Y8Ge5Sn (I-4)

The starting structure is a calculated one from the Alexandria database (agm006093868).

r2SCAN: meta-GGA DFT (our DFT code), gave the structure
PBEsol: plane-wave DFT (our DFT code), relaxed for itself
PET-OMat-S: machine-learned potential, relaxed for itself
HSE06: hybrid DFT (our DFT code), relaxed for itself

Computing times, on virtual CPUs of a shared AMD EPYC server
Method | k-points | One run
r2SCAN (our DFT code) | 5×5×5 | 82 s on 1 CPU
r2SCAN (VASP) | 5×5×5 | not given
PBEsol (our DFT code) | 5×5×5 | 58 s on 1 CPU
r2SCAN+D3(BJ) (our DFT code) | 5×5×5 | 72 s on 1 CPU
OFR2 (VASP) | 5×5×5 | not given
HSE06 (our DFT code) | 5×5×5 | 3 min on 8 CPUs
PET-OMat-S | n/a | under 1 s on 1 CPU
One run is the wall time to compute the 14-atom cell from scratch, at fixed geometry with those k-points, plus any analysis of its bands, orbitals and charges, which differs between methods.

HSE06 tends to make a metal's bands too wide and its moments too large, so a GGA is often nearer to measurement. The density of states is a broadened average over interpolated bands, and can be 20% or more from the value at the Fermi level itself.

Method | Formation energy (eV/atom) | Bulk modulus (GPa) | Density of states within 0.4 eV of E_F (states/eV per atom) | Shear modulus (GPa)
r2SCAN | −1.002 | n/a | 0.39 | n/a
PBEsol | −0.913 | 71 | 0.44 | 44
PET-OMat-S | −0.870 | 63 | n/a | 37
HSE06 | −0.999 | 69 | 0.34 | 45

At 0 K, PBEsol finds no imaginary vibration at the zone centre.

The crystal is tetragonal (I-4). Its primitive cell in extended XYZ format, in Å:
14
Lattice="-4.4742 -4.4742 4.4433 4.4742 4.4742 4.4433 -4.4742 4.4742 -4.4433" pbc="T T T"
Ge -4.474 0 2.222
Ge -2.244 1.132 5.558
Ge 1.132 2.244 3.329
Ge -2.23 3.343 1.115
Ge -5.606 2.23 -1.115
Y -1.678 0.566 2.779
Y 0.566 1.678 6.108
Y -2.797 3.908 -1.664
Y -5.04 2.797 1.664
Y -2.895 0.61 -0.551
Y -3.864 -1.579 4.994
Y -1.579 3.864 3.892
Y -0.61 6.054 0.551
Sn 0 0 0